Relaxed structures: CdSn2I6

One point defect at a time was put into CdSn2I6: I vacancy (next to 2 Cd and 1 Sn); I interstitial. The perfect cell has 27 atoms. Its lattice was held, and the atoms relaxed.

CdSn2I6 (C2/m), relaxed in rVV10:
{"group": "C2/m", "cell": {"a": 15.922, "b": 4.45, "c": 10.388, "beta": 102.55}, "sites": [["Cd", "2a", 0, 0, 0], ["I", "4i", 0.0172, 0, 0.2988], ["I", "4i", 0.136, 0.5, 0.0165], ["I", "4i", 0.1861, 0.5, 0.6478], ["Sn", "4i", 0.1661, 0.5, 0.3316]]}

CdSn2I6 (C2/m), relaxed in r2SCAN+D3(BJ):
{"group": "C2/m", "cell": {"a": 16.102, "b": 4.399, "c": 10.407, "beta": 104.02}, "sites": [["Cd", "2a", 0, 0, 0], ["I", "4i", 0.0198, 0, 0.2942], ["I", "4i", 0.1328, 0.5, 0.0209], ["I", "4i", 0.19, 0.5, 0.6467], ["Sn", "4i", 0.1659, 0.5, 0.3315]]}

A neutral I vacancy (next to 2 Cd and 1 Sn) in CdSn2I6 (C2/m), 27-atom cell, relaxed in rVV10:
26
Lattice="-7.9423 6.675 -0.5432 7.9423 6.675 0.5432 2.943 0 -9.9621" pbc="T T T"
Cd 2.884 4.45 -9.949
I 5.146 11.125 -9.739
I 5.139 2.367 -9.563
I 5.139 6.533 -9.563
I -5.67 6.64 -7.59
I 2.273 8.935 -7.047
I 2.248 4.45 -6.944
I -1.118 6.701 -6.706
Sn 4.567 11.125 -6.569
Sn 4.483 2.198 -6.413
Sn 4.483 6.702 -6.413
I 6.825 8.874 -6.163
I 6.787 4.45 -5.707
I -3.929 4.45 -3.929
I -3.94 8.893 -3.773
Sn -1.645 2.238 -3.517
Sn -1.645 6.662 -3.517
I 4.002 6.682 -3.23
I 0.637 8.91 -3.165
Sn -1.668 11.125 -3.2
I 0.621 4.45 -2.988
I 8.579 6.665 -2.622
Cd -7.736 6.788 -0.635
I -2.12 2.217 -0.349
I -2.12 6.683 -0.349
Cd 0.206 8.787 -0.092

A neutral I interstitial in CdSn2I6 (C2/m), 27-atom cell, relaxed in rVV10:
28
Lattice="-7.9423 6.675 -0.5432 7.9423 6.675 0.5432 2.943 0 -9.9621" pbc="T T T"
I -2.538 7.38 -10.3
I 5.404 3.958 -9.757
I 5.329 7.254 -9.503
I 5.329 10.76 -9.504
I -5.651 6.796 -7.431
Sn -3.442 4.543 -6.997
I 2.291 4.543 -6.889
I 2.319 9.007 -6.822
Sn 4.598 2.332 -6.69
I -1.066 6.786 -6.51
Sn 4.5 6.796 -6.453
I 6.876 4.553 -5.967
I 6.83 9.007 -5.956
I -4.1 4.602 -3.831
I 3.802 2.332 -3.657
Sn -1.816 6.812 -3.53
I 3.842 6.737 -3.287
I 0.379 4.595 -3.146
I 0.524 9.007 -3.123
Sn 6.127 4.527 -2.987
Sn 6.108 9.007 -2.968
I 8.322 6.744 -2.603
I -2.133 2.332 -0.179
Cd 0.116 9.007 -0.165
Cd -0.261 4.516 -0.068
I -1.914 6.846 -0.142
I -1.914 11.168 -0.143
Cd 7.681 6.823 0.477
